Relaxed structures: MnAu6Ag2

In MnAu6Ag2, a fraction x of the Ag atoms was replaced by Cd. Every composition used one cell of 9 atoms with 2 of these sites, and the atoms and the lattice relaxed.

MnAu6Ag2 (C2/m), spin-polarized, relaxed in PBEsol:
{"group": "C2/m", "cell": {"a": 9.11, "b": 3.999, "c": 8.655, "beta": 108.6}, "sites": [["Ag", "4i", 0.1664, 0.5, 0.5539], ["Au", "4i", 0.0027, 0, 0.6701], ["Au", "4i", 0.1603, 0.5, 0.2182], ["Au", "4i", 0.1687, 0.5, 0.892], ["Mn", "2a", 0, 0, 0]]}

MnAu6Ag2 (C2/m), spin-polarized, relaxed in HSE06:
{"group": "C2/m", "cell": {"a": 9.201, "b": 4.091, "c": 8.76, "beta": 107.9}, "sites": [["Ag", "4i", 0.1658, 0.5, 0.5535], ["Au", "4i", 0.0025, 0, 0.6703], ["Au", "4i", 0.1624, 0.5, 0.2197], ["Au", "4i", 0.1683, 0.5, 0.8913], ["Mn", "2a", 0, 0, 0]]}

MnAu6CdAg (Cm), spin-polarized, relaxed in HSE06:
{"group": "Cm", "cell": {"a": 9.334, "b": 4.096, "c": 8.798, "beta": 108.94}, "sites": [["Ag", "2a", 0.3336, 0, 0.4436], ["Au", "2a", 0.0014, 0, 0.6709], ["Au", "2a", 0.1622, 0.5, 0.2186], ["Au", "2a", 0.1682, 0.5, 0.8921], ["Au", "2a", 0.3316, 0, 0.1076], ["Au", "2a", 0.3394, 0, 0.7826], ["Au", "2a", 0.4971, 0.5, 0.3284], ["Cd", "2a", 0.1651, 0.5, 0.5545], ["Mn", "2a", 0.0012, 0, 0.0016]]}

MnAu6Cd2 (C2/m), spin-polarized, not the ground state, relaxed in HSE06:
{"group": "C2/m", "cell": {"a": 9.517, "b": 4.114, "c": 8.861, "beta": 111.37}, "sites": [["Au", "4i", 0.0023, 0, 0.3291], ["Au", "4i", 0.1612, 0.5, 0.2165], ["Au", "4i", 0.168, 0.5, 0.8932], ["Cd", "4i", 0.166, 0.5, 0.5622], ["Mn", "2a", 0, 0, 0]]}
